Crystal record: Ta2HfMoP4 (Pmm2)

Ta2HfMoP4 was modelled from Ta2NbMoP4 (Pmm2; itself made from MoP by substitution) by replacing Nb by Hf.

Structure relaxed by r2SCAN in our DFT code. Relaxed separately: PBEsol (our DFT code) and the machine-learned potential MACE-MPA-0.

Computing times, on virtual CPUs of a shared Intel Xeon server
Method | k-points | One run
r2SCAN (our DFT code) | 11×5×6 | 2.1 min on 1 CPU
PBEsol (our DFT code) | 11×5×6 | 2.1 min on 1 CPU
rMS-RPBEl (VASP) | 11×5×6 | not given
SCAN (GPAW) | 11×5×6 | not given
HSE06 (our DFT code) | 9×4×5 | 2.3 min on 4 CPUs
MACE-MPA-0 | n/a | under 1 s on 1 CPU
One run is the wall time to compute the 8-atom cell from scratch, at fixed geometry with those k-points, plus any analysis of its bands, orbitals and charges, which differs between methods.

The formation energy's elemental references include orthorhombic P. The density of states is a broadened average over interpolated bands, and can be 20% or more from the value at the Fermi level itself.

Formation energy (eV/atom): r2SCAN gives −0.985, PBEsol gives −0.997, MACE-MPA-0 gives −0.858
Volume per atom (Å³): r2SCAN gives 15.97, PBEsol gives 15.60, MACE-MPA-0 gives 15.38
Bulk modulus (GPa): PBEsol gives 200, MACE-MPA-0 gives 180
Density of states at E_F (states/eV per atom): r2SCAN gives 0.21, PBEsol gives 0.22
Shear modulus (GPa): PBEsol gives 122, MACE-MPA-0 gives 111
Debye temperature from elasticity (K): PBEsol gives 459, MACE-MPA-0 gives 438
Highest phonon at Γ (cm⁻¹): PBEsol gives 391, MACE-MPA-0 gives 261

It has no band gap in r2SCAN, and the states at the Fermi level are mainly Ta d and Mo d. It has none in HSE06 either.

At 0 K, r2SCAN finds no imaginary vibration in a supercell of 128 atoms.

The crystal is orthorhombic (Pmm2). Its primitive cell in extended XYZ format, in Å:
8
Lattice="3.3 0 0 0 6.6609 0 0 0 5.8105" pbc="T T T"
P 1.65 0 4.918
P 1.65 4.938 1.928
P 1.65 3.33 4.779
P 1.65 1.723 1.928
Hf 0 0 2.922
Mo 0 3.33 2.877
Ta 0 4.953 0.008
Ta 0 1.708 0.008